Nb2V2S5Te3 (Pm)

Nb2V2S5Te3 was modelled from W2V2S5Te3 (Pm; itself made from WS2 by substitution) by replacing W by Nb.

How was it computed?
VASP relaxed the cell in r2SCAN+D3(BJ), with PBE PAW potentials (S, V_sv, Nb_sv, Te), a 500 eV cutoff, Gaussian smearing of 0.1 eV. A copy was also relaxed with rev-vdW-DF2 (VASP).

Computing times, on virtual CPUs of a shared Intel Xeon server
Method | k-points | One run
r2SCAN+D3(BJ) (VASP) | 6×9×2 | not given
rev-vdW-DF2 (VASP) | 6×9×2 | not given
r2SCAN (GPAW) | 6×9×2 | 12 min on 8 CPUs
HSE06+D3(BJ) (VASP) | 3×5×1 | not given
PBEsol+DMFT (w2dynamics) | 10×6×4 | not given
One run is the wall time to compute the 12-atom cell from scratch, at fixed geometry with those k-points, plus any analysis of its bands, orbitals and charges, which differs between methods. DMFT's k-points and times are for primitive cells, which can have fewer atoms, and one run covers its bands and all the iterations of its loop.

r2SCAN+D3(BJ) tends to overstate a metal's moments. The formation energy's elemental references include the S8 molecule. Optical values are for the mean permittivity over polarisations, from direct transitions, broadened by 0.1 eV or more, and lack excitons, local fields and phonons. They have a k-mesh of their own (8×12×4), which can leave them a few per cent off. Free electrons have Gaussian fillings of 0.2 eV here, and an assumed damping of 0.1 eV. In tests on known metals, the reflectance of orange or red light was typically 5 points off, but up to 30 in coloured ones such as copper and gold. Where d or f shells are partly filled, semilocal DFT can put their empty levels several eV too low, or make an insulator a metal, and the spectrum is then far off. The spins were started parallel, and another order may lie lower.

Where are the atoms?
The crystal is monoclinic (Pm). Its primitive cell in extended XYZ format, in Å:
12
Lattice="0 -0.2689 5.8427 3.3835 0 0 0 13.4258 0.0199" pbc="T T T"
S 0 8.453 2.123
S 1.692 4.916 0.814
S 0 1.878 3.698
S 1.692 11.126 5.075
S 0 4.842 3.833
V 1.692 3.309 4.651
V 0 9.795 4.086
Te 1.692 1.559 0.658
Te 0 11.859 2.289
Te 1.692 7.806 4.953
Nb 0 3.469 1.831
Nb 1.692 9.929 1.165

What does the calculation predict?
Property | Method and value
Formation energy (eV/atom) | r2SCAN+D3(BJ) gives −0.902, rev-vdW-DF2 gives −0.827
Spin moment per atom (μB) | r2SCAN+D3(BJ) gives 0.33, rev-vdW-DF2 gives 0.11
Volume per atom (Å³) | r2SCAN+D3(BJ) gives 22.12, rev-vdW-DF2 gives 21.43
Reflectance at 589 nm (%) | r2SCAN+D3(BJ) gives 38.2, rev-vdW-DF2 gives 39.2
Refractive index at 589 nm | r2SCAN+D3(BJ) gives 3.48, rev-vdW-DF2 gives 3.73

It has no band gap in r2SCAN+D3(BJ), and the states at the Fermi level are mainly Nb d and V d. Dynamical mean-field theory (PBEsol+DMFT in w2dynamics; U = 3 eV and J = 0.48 eV on Nb d; U = 4.9 eV and J = 0.64 eV on V d; a static U of 3 eV on S p and 2 eV on Te p) describes the paramagnet at 600 K. Such results depend on U and J, and some true Mott insulators stay metals. The paramagnet is a metal whose quasiparticles are damped, so its mass enhancement is rough. It has a mass enhancement of 1.6 and unscreened d moments of up to 0.9 μB.